Relaxed structures: Pt4SSe3Te4

The amount of As in Pt4SSe3Te4 was varied, by putting it in place of one Te atom (site 2 of 4) in cells of 36 and 12 atoms. In each cell the atoms and the lattice relaxed.

As substituting for Te (site 2 of 4) in Pt4SSe3Te4 (P3m1), 8.33% As, relaxed in PBE+D3(BJ) (VASP):
{"group": "P31m", "cell": {"a": 6.725, "c": 19.447}, "sites": [["As", "1a", 0, 0, 0.5628], ["Pt", "3c", 0, 0.3272, 0.4981], ["Pt", "3c", 0, 0.333, 0.2441], ["Pt", "3c", 0, 0.3334, 0.0037], ["Pt", "3c", 0, 0.3346, 0.7488], ["S", "3c", 0, 0.6691, 0.188], ["Se", "1a", 0, 0, 0.3075], ["Se", "2b", "1/3", "2/3", 0.3061], ["Se", "3c", 0, 0.6669, 0.9387], ["Se", "3c", 0, 0.6709, 0.683], ["Te", "1a", 0, 0, 0.0764], ["Te", "1a", 0, 0, 0.8204], ["Te", "2b", "1/3", "2/3", 0.0763], ["Te", "2b", "1/3", "2/3", 0.5708], ["Te", "2b", "1/3", "2/3", 0.8211], ["Te", "3c", 0, 0.6685, 0.4237]]}

As substituting for Te (site 2 of 4) in Pt4SSe3Te4 (P3m1), 25% As, relaxed in PBE+D3(BJ) (VASP):
12
Lattice="0 3.3355 1.9257 0 -3.3355 1.9257 19.3531 0 0" pbc="T T T"
Pt 4.958 0 0
Pt 9.591 0 0
Pt 14.579 0 0
Pt 19.299 0 0
Te 3.555 -1.112 1.926
As 8.366 -1.112 1.926
Se 13.339 -1.112 1.926
Te 17.873 -1.112 1.926
Se 1.228 1.112 1.926
Se 6.283 1.112 1.926
Te 11.048 1.112 1.926
S 15.677 1.112 1.926
